Relaxed structures: Hf2CoSn

Films of Hf2CoSn with (010) faces were cut to different thicknesses. Each has the bulk's composition, and bare surfaces. Indices refer to the conventional cell of the ordered crystal (P21/m). The in-plane lattice was held at the bulk's, and all atoms relaxed.

The (010) surface of Hf2CoSn (P21/m), 3.6 Å film, relaxed in r2SCAN:
8
Lattice="7.7426 -0.0013 0 -1.6749 5.4514 0 0 0 14.8084" pbc="T T F"
Sn 1.231 3.398 6.237
Co 5.996 0.465 6.605
Hf 2.855 0.881 6.7
Hf 6.101 4.067 6.792
Hf -0.034 1.383 8.016
Hf 3.213 4.569 8.108
Co 0.072 4.985 8.204
Sn 4.837 2.052 8.572

The (010) surface of Hf2CoSn (P21/m), 3.6 Å film, relaxed in PBEsol:
8
Lattice="7.7027 -0.0077 0 -1.6707 5.4359 0 0 0 14.8084" pbc="T T F"
Sn 1.232 3.373 6.257
Co 5.963 0.496 6.613
Hf 2.839 0.86 6.695
Hf 6.05 4.051 6.782
Hf -0.018 1.378 8.026
Hf 3.193 4.568 8.113
Co 0.069 4.933 8.195
Sn 4.8 2.055 8.552

The (010) surface of Hf2CoSn (P21/m), 5.4 Å film, relaxed in r2SCAN:
12
Lattice="7.7426 -0.0013 0 -1.6749 5.4514 0 0 0 16.6168" pbc="T T F"
Sn 1.244 3.394 6.093
Co 6.12 0.57 6.628
Hf 2.674 0.812 6.7
Hf 6.099 4.171 6.693
Hf -0.027 1.478 8.308
Sn 4.743 2.109 8.308
Hf 3.254 4.593 8.308
Co 0.151 4.67 8.308
Hf 2.674 0.812 9.917
Hf 6.099 4.171 9.923
Co 6.12 0.57 9.989
Sn 1.244 3.394 10.523

The (010) surface of Hf2CoSn (P21/m), 5.4 Å film, relaxed in PBEsol:
12
Lattice="7.7027 -0.0077 0 -1.6707 5.4359 0 0 0 16.6168" pbc="T T F"
Sn 1.24 3.371 6.122
Co 6.089 0.578 6.644
Hf 2.659 0.799 6.715
Hf 6.049 4.164 6.703
Hf -0.005 1.481 8.308
Sn 4.718 2.101 8.308
Co 0.144 4.637 8.308
Hf 3.229 4.572 8.308
Hf 2.659 0.799 9.901
Hf 6.049 4.164 9.914
Co 6.089 0.578 9.973
Sn 1.24 3.371 10.495

The (010) surface of Hf2CoSn (P21/m), 7.2 Å film, relaxed in r2SCAN:
16
Lattice="7.7426 -0.0013 0 -1.6749 5.4514 0 0 0 18.4252" pbc="T T F"
Sn 1.253 3.359 6.166
Co 6.169 0.544 6.57
Hf 2.7 0.8 6.663
Hf 6.149 4.147 6.703
Hf 3.28 4.617 8.244
Hf -0.03 1.362 8.287
Sn 4.763 2.104 8.26
Co 0.148 4.761 8.272
Hf 6.098 4.088 10.138
Co 5.92 0.689 10.154
Hf 2.788 0.833 10.182
Sn 1.305 3.346 10.165
Hf -0.081 1.304 11.723
Hf 3.367 4.65 11.763
Co -0.101 4.906 11.855
Sn 4.815 2.091 12.259

The (010) surface of Hf2CoSn (P21/m), 7.2 Å film, relaxed in PBEsol:
16
Lattice="7.7027 -0.0077 0 -1.6707 5.4359 0 0 0 18.4252" pbc="T T F"
Sn 1.24 3.343 6.222
Co 6.138 0.575 6.593
Hf 2.655 0.792 6.702
Hf 6.095 4.153 6.718
Hf -0.021 1.381 8.31
Sn 4.717 2.102 8.26
Hf 3.261 4.609 8.253
Co 0.124 4.721 8.301
Co 5.908 0.707 10.124
Hf 6.052 4.047 10.115
Hf 2.771 0.819 10.172
Sn 1.315 3.326 10.166
Hf -0.063 1.276 11.707
Hf 3.377 4.636 11.723
Co -0.106 4.853 11.832
Sn 4.792 2.085 12.203
